Relaxed structures: Fe2Co3Pt3

The amount of Cu in Fe2Co3Pt3 was varied, by putting it in place of one Fe atom (next to 8 Co and 4 Pt) in cells of 32 and 16 atoms. In each cell the atoms and the lattice relaxed.

Fe2Co3Pt3 (P-4m2), spin-polarized, relaxed in PBEsol (VASP):
{"group": "P-4m2", "cell": {"a": 3.69, "c": 7.384}, "sites": [["Co", "1c", 0.5, 0.5, 0.5], ["Co", "2g", 0, 0.5, 0.2599], ["Fe", "1a", 0, 0, 0], ["Fe", "1d", 0, 0, 0.5], ["Pt", "1b", 0.5, 0.5, 0], ["Pt", "2g", 0, 0.5, 0.7389]]}

Fe2Co3Pt3 (P-4m2), spin-polarized, relaxed in r2SCAN (VASP):
{"group": "P-4m2", "cell": {"a": 3.75, "c": 7.409}, "sites": [["Co", "1c", 0.5, 0.5, 0.5], ["Co", "2g", 0, 0.5, 0.2611], ["Fe", "1a", 0, 0, 0], ["Fe", "1d", 0, 0, 0.5], ["Pt", "1b", 0.5, 0.5, 0], ["Pt", "2g", 0, 0.5, 0.739]]}

Cu substituting for Fe (next to 8 Co and 4 Pt) in Fe2Co3Pt3 (P-4m2), 12.5% Cu, spin-polarized, relaxed in PBEsol (VASP):
{"group": "I-4m2", "cell": {"a": 7.397, "c": 14.688}, "sites": [["Co", "8g", 0.2494, 0.2494, 0.5], ["Co", "8i", 0, 0.2492, 0.3807], ["Co", "8i", 0, 0.2521, 0.8789], ["Cu", "2a", 0, 0, 0], ["Fe", "2b", 0, 0, 0.5], ["Fe", "2c", 0, 0.5, 0.25], ["Fe", "2d", 0, 0.5, 0.75], ["Fe", "4e", 0, 0, 0.2497], ["Fe", "4f", 0, 0.5, 0.5004], ["Pt", "8h", 0.2498, 0.2502, 0.25], ["Pt", "8i", 0, 0.2495, 0.6195], ["Pt", "8i", 0, 0.2512, 0.1194]]}

Cu substituting for Fe (next to 8 Co and 4 Pt) in Fe2Co3Pt3 (P-4m2), 25% Cu, spin-polarized, relaxed in PBEsol (VASP):
{"group": "I-42m", "cell": {"a": 5.244, "c": 14.643}, "sites": [["Co", "4c", 0, 0.5, 0], ["Co", "8i", 0.2479, 0.2479, 0.3798], ["Cu", "2a", 0, 0, 0], ["Fe", "2b", 0, 0, 0.5], ["Fe", "4e", 0, 0, 0.254], ["Pt", "4d", 0, 0.5, 0.25], ["Pt", "8i", 0.2492, 0.2492, 0.1194]]}

Cu substituting for Fe (next to 8 Co and 4 Pt) in Fe2Co3Pt3 (P-4m2), 25% Cu, spin-polarized, relaxed in r2SCAN (VASP):
{"group": "I-42m", "cell": {"a": 5.347, "c": 14.599}, "sites": [["Co", "4c", 0, 0.5, 0], ["Co", "8i", 0.2485, 0.2485, 0.38], ["Cu", "2a", 0, 0, 0], ["Fe", "2b", 0, 0, 0.5], ["Fe", "4e", 0, 0, 0.2544], ["Pt", "4d", 0, 0.5, 0.25], ["Pt", "8i", 0.2482, 0.2482, 0.1185]]}
